Relaxed structures: Mo15Co

In Mo15Co, one Mo atom in 30 (site 4 of 4) was replaced by Ta or Pb. All runs used one cell of 32 atoms, in which the atoms and the lattice relaxed.

Mo15Co (Pm-3m), spin-polarized, relaxed in r2SCAN:
{"group": "Pm-3m", "cell": {"a": 6.272}, "sites": [["Co", "1a", 0, 0, 0], ["Mo", "1b", 0.5, 0.5, 0.5], ["Mo", "3c", 0, 0.5, 0.5], ["Mo", "3d", 0, 0, 0.5], ["Mo", "8g", 0.2499, 0.2499, 0.2499]]}

Ta substituting for Mo (site 4 of 4) in Mo15Co (Pm-3m), 1 in 30, spin-polarized, relaxed in r2SCAN:
{"group": "R3m", "cell": {"a": 8.886, "c": 21.731}, "sites": [["Co", "3a", 0, 0, 0.0003], ["Co", "3a", 0, 0, 0.4997], ["Mo", "3a", 0, 0, 0.1252], ["Mo", "3a", 0, 0, 0.25], ["Mo", "3a", 0, 0, 0.3752], ["Mo", "3a", 0, 0, 0.6256], ["Mo", "3a", 0, 0, 0.7487], ["Mo", "9b", 0.0015, 0.5007, 0], ["Mo", "9b", 0.0044, 0.5022, 0.2502], ["Mo", "9b", 0.1667, 0.3334, 0.4585], ["Mo", "9b", 0.1668, 0.3335, 0.2083], ["Mo", "9b", 0.1669, 0.3337, 0.083], ["Mo", "9b", 0.1669, 0.3338, 0.9584], ["Mo", "9b", 0.1671, 0.3343, 0.7084], ["Mo", "9b", 0.1679, 0.3357, 0.8329], ["Ta", "3a", 0, 0, 0.8762]]}

Ta substituting for Mo (site 4 of 4) in Mo15Co (Pm-3m), 1 in 30, spin-polarized, relaxed in PBEsol:
{"group": "R3m", "cell": {"a": 8.82, "c": 21.562}, "sites": [["Co", "3a", 0, 0, 0.4992], ["Co", "3a", 0, 0, 0.9998], ["Mo", "3a", 0, 0, 0.1252], ["Mo", "3a", 0, 0, 0.25], ["Mo", "3a", 0, 0, 0.3753], ["Mo", "3a", 0, 0, 0.6257], ["Mo", "3a", 0, 0, 0.7489], ["Mo", "9b", 0.0015, 0.5008, 0.0001], ["Mo", "9b", 0.0044, 0.5022, 0.2501], ["Mo", "9b", 0.1667, 0.3334, 0.2084], ["Mo", "9b", 0.1668, 0.3336, 0.4585], ["Mo", "9b", 0.1668, 0.3337, 0.0831], ["Mo", "9b", 0.167, 0.334, 0.7085], ["Mo", "9b", 0.1672, 0.3345, 0.9585], ["Mo", "9b", 0.1677, 0.3355, 0.8329], ["Ta", "3a", 0, 0, 0.8763]]}

Pb substituting for Mo (site 4 of 4) in Mo15Co (Pm-3m), 1 in 30, spin-polarized, relaxed in r2SCAN:
{"group": "R3m", "cell": {"a": 8.921, "c": 21.758}, "sites": [["Co", "3a", 0, 0, 0.0059], ["Co", "3a", 0, 0, 0.4988], ["Mo", "3a", 0, 0, 0.1243], ["Mo", "3a", 0, 0, 0.2505], ["Mo", "3a", 0, 0, 0.3751], ["Mo", "3a", 0, 0, 0.6254], ["Mo", "3a", 0, 0, 0.7474], ["Mo", "9b", 0.0028, 0.5014, 0.0001], ["Mo", "9b", 0.0148, 0.5074, 0.2507], ["Mo", "9b", 0.1668, 0.3337, 0.4575], ["Mo", "9b", 0.1671, 0.3342, 0.708], ["Mo", "9b", 0.1671, 0.3343, 0.2077], ["Mo", "9b", 0.1673, 0.3345, 0.0829], ["Mo", "9b", 0.1673, 0.3345, 0.9585], ["Mo", "9b", 0.1713, 0.3426, 0.8321], ["Pb", "3a", 0, 0, 0.8802]]}

Pb substituting for Mo (site 4 of 4) in Mo15Co (Pm-3m), 1 in 30, spin-polarized, relaxed in PBEsol:
{"group": "R3m", "cell": {"a": 8.854, "c": 21.59}, "sites": [["Co", "3a", 0, 0, 0.0098], ["Co", "3a", 0, 0, 0.4981], ["Mo", "3a", 0, 0, 0.1248], ["Mo", "3a", 0, 0, 0.2503], ["Mo", "3a", 0, 0, 0.3749], ["Mo", "3a", 0, 0, 0.6256], ["Mo", "3a", 0, 0, 0.7482], ["Mo", "9b", 0, 0.5, 0.3742], ["Mo", "9b", 0.0024, 0.5012, 0.9999], ["Mo", "9b", 0.0159, 0.5079, 0.2501], ["Mo", "9b", 0.1668, 0.3336, 0.4571], ["Mo", "9b", 0.1669, 0.3338, 0.0828], ["Mo", "9b", 0.1673, 0.3345, 0.2075], ["Mo", "9b", 0.1675, 0.335, 0.9583], ["Mo", "9b", 0.1707, 0.3415, 0.832], ["Pb", "3a", 0, 0, 0.8826]]}
